Relaxed structures: ScS

In ScS, a fraction x of the Sc atoms was replaced by Lu. Every composition used one cell of 8 atoms with 4 of these sites, and the atoms and the lattice relaxed.

ScS (Fm-3m), relaxed in optB88-vdW (VASP):
{"group": "Fm-3m", "cell": {"a": 5.214}, "sites": [["S", "4a", 0, 0, 0], ["Sc", "4b", 0, 0, 0.5]]}

ScS (Fm-3m), relaxed in rev-vdW-DF2 (CP2K):
{"group": "Fm-3m", "cell": {"a": 5.179}, "sites": [["S", "4a", 0, 0, 0], ["Sc", "4b", 0, 0, 0.5]]}

LuSc3S4 (Pm-3m), relaxed in r2SCAN (our DFT code):
{"group": "Pm-3m", "cell": {"a": 5.255}, "sites": [["Lu", "1b", 0.5, 0.5, 0.5], ["S", "1a", 0, 0, 0], ["S", "3c", 0, 0.5, 0.5], ["Sc", "3d", 0, 0, 0.5]]}

LuScS2 (P4/mmm), relaxed in PBE (our DFT code):
{"group": "P4/mmm", "cell": {"a": 3.757, "c": 5.31}, "sites": [["Lu", "1b", 0, 0, 0.5], ["S", "1a", 0, 0, 0], ["S", "1d", 0.5, 0.5, 0.5], ["Sc", "1c", 0.5, 0.5, 0]]}

LuScS2 (P4/mmm), relaxed in optB88-vdW (VASP):
{"group": "P4/mmm", "cell": {"a": 3.754, "c": 5.306}, "sites": [["Lu", "1b", 0, 0, 0.5], ["S", "1a", 0, 0, 0], ["S", "1d", 0.5, 0.5, 0.5], ["Sc", "1c", 0.5, 0.5, 0]]}

LuScS2 (P4/mmm), relaxed in r2SCAN (our DFT code):
{"group": "P4/mmm", "cell": {"a": 3.745, "c": 5.293}, "sites": [["Lu", "1b", 0, 0, 0.5], ["S", "1a", 0, 0, 0], ["S", "1d", 0.5, 0.5, 0.5], ["Sc", "1c", 0.5, 0.5, 0]]}

LuScS2 (P4/mmm), relaxed in rev-vdW-DF2 (CP2K):
{"group": "P4/mmm", "cell": {"a": 3.727, "c": 5.268}, "sites": [["Lu", "1b", 0, 0, 0.5], ["S", "1a", 0, 0, 0], ["S", "1d", 0.5, 0.5, 0.5], ["Sc", "1c", 0.5, 0.5, 0]]}

LuS (Fm-3m), relaxed in PBE (our DFT code):
{"group": "Fm-3m", "cell": {"a": 5.384}, "sites": [["Lu", "4b", 0, 0, 0.5], ["S", "4a", 0, 0, 0]]}

LuS (Fm-3m), relaxed in optB88-vdW (VASP):
{"group": "Fm-3m", "cell": {"a": 5.378}, "sites": [["Lu", "4b", 0, 0, 0.5], ["S", "4a", 0, 0, 0]]}

LuS (Fm-3m), relaxed in rev-vdW-DF2 (CP2K):
{"group": "Fm-3m", "cell": {"a": 5.339}, "sites": [["Lu", "4b", 0, 0, 0.5], ["S", "4a", 0, 0, 0]]}
